Computed properties of Au3Zn7Cu (Cm)

Au3Zn7Cu was built from Au3Cu8 (C2/m) by replacing 87.5% of the Cu by Zn in an ordered pattern.

How was it computed?
The geometry is from r2SCAN (our DFT code, 500 eV cutoff) under symmetry constraints. Values from the hybrid HSE06 (our DFT code) and the machine-learned potential PET-OMat-S follow a separate relaxation.

Computing times, on virtual CPUs of a shared AMD EPYC server
Method | k-points | One run
r2SCAN (our DFT code) | 10×10×4 | 4.4 min on 1 CPU
r2SCAN (GPAW) | 10×10×4 | not given
HSE06 (our DFT code) | 10×10×4 | 96 s on 12 CPUs
PET-OMat-S | n/a | under 1 s on 1 CPU
One run is the wall time to compute the 11-atom cell from scratch, at fixed geometry with those k-points, plus any analysis of its bands, orbitals and charges, which differs between methods.

HSE06 tends to make a metal's bands too wide and its moments too large, so a GGA is often nearer to measurement. The density of states is a broadened average over interpolated bands, and can be 20% or more from the value at the Fermi level itself.

What does the calculation predict?
Method | Formation energy (eV/atom) | Volume per atom (Å³) | Bulk modulus (GPa) | Density of states within 0.4 eV of E_F (states/eV per atom)
r2SCAN | −0.163 | 14.59 | n/a | 0.21
HSE06 | −0.192 | 15.00 | n/a | 0.19
PET-OMat-S | −0.171 | 15.21 | 98 | n/a

It has no band gap in r2SCAN. It has none in HSE06 either.

What is known of its stability?
At 0 K, PET-OMat-S finds no imaginary vibration in a supercell of 44 atoms. Its r2SCAN energy of mixing from Au3Cu8 and Au3Zn8 in the C2/m structure is −29 meV/atom.

Where are the atoms?
data_Au3Zn7Cu
_symmetry_space_group_name_H-M 'Cm'
_symmetry_Int_Tables_number 8
_cell_length_a 8.804
_cell_length_b 3.832
_cell_length_c 9.788
_cell_angle_alpha 90
_cell_angle_beta 103.63
_cell_angle_gamma 90
loop_
_atom_site_label
_atom_site_fract_x
_atom_site_fract_y
_atom_site_fract_z
Zn1 0.8218 0 0.7362
Zn2 0.1763 0 0.2721
Zn3 0.7279 0 0.0802
Cu1 0.2777 0 0.9115
Zn4 0.6312 0 0.4524
Zn5 0.3666 0 0.5512
Zn6 0.5498 0 0.8212
Zn7 0.4476 0 0.1756
Au1 0.0047 0 0.0017
Au2 0.8968 0 0.355
Au3 0.0996 0 0.6429